Crystal record: Ge3InO (Cmcm)

Ge3InO was derived from Ti3InO (Cmcm) by replacing Ti by Ge.

Method
Structure relaxed by r2SCAN in the program VASP. Relaxed separately: PBEsol (VASP) and the machine-learned potential MACE-MPA-0.

Computing times, on virtual CPUs of a shared Intel Xeon server
Method | k-points | One run
r2SCAN (VASP) | 13×13×5 | not given
r2SCAN (GPAW) | 13×13×5 | 31 min on 8 CPUs
PBEsol (VASP) | 13×13×5 | not given
MACE-MPA-0 | n/a | under 1 s on 1 CPU
One run is the wall time to compute the 10-atom cell from scratch, at fixed geometry with those k-points, plus any analysis of its bands, orbitals and charges, which differs between methods.

An atom moved by 1.3 Å as the cell relaxed, so its bonds may not be those that it was built with. The cell's proportions changed by 31% as it relaxed. A machine-learned potential finds that this structure, once disturbed, distorts and gains at least 159 meV per atom. The density of states is a broadened average over interpolated bands, and can be 20% or more from the value at the Fermi level itself.

Structure
The crystal is orthorhombic (Cmcm). Its primitive cell in extended XYZ format, in Å:
10
Lattice="1.4319 -5.9691 0 1.4319 5.9691 0 0 0 10.9695" pbc="T T T"
O 0 0 0
O 0 0 5.485
Ge 1.432 4.74 2.742
Ge 1.432 -4.74 8.227
Ge 1.432 -1.539 0.314
Ge 1.432 1.539 10.655
Ge 1.432 1.539 5.799
Ge 1.432 -1.539 5.17
In 1.432 1.713 2.742
In 1.432 -1.713 8.227

Properties
Property | r2SCAN | PBEsol | MACE-MPA-0
Formation energy (eV/atom) | 0.019 | −0.120 | −0.150
Volume per atom (Å³) | 18.75 | 17.95 | 19.64
Density of states at E_F (states/eV per atom) | 0.38 | 0.37 | n/a

It has no band gap in r2SCAN.

Stability
At 0 K, MACE-MPA-0 finds it unstable, with imaginary vibration at the zone centre (down to 189i cm⁻¹).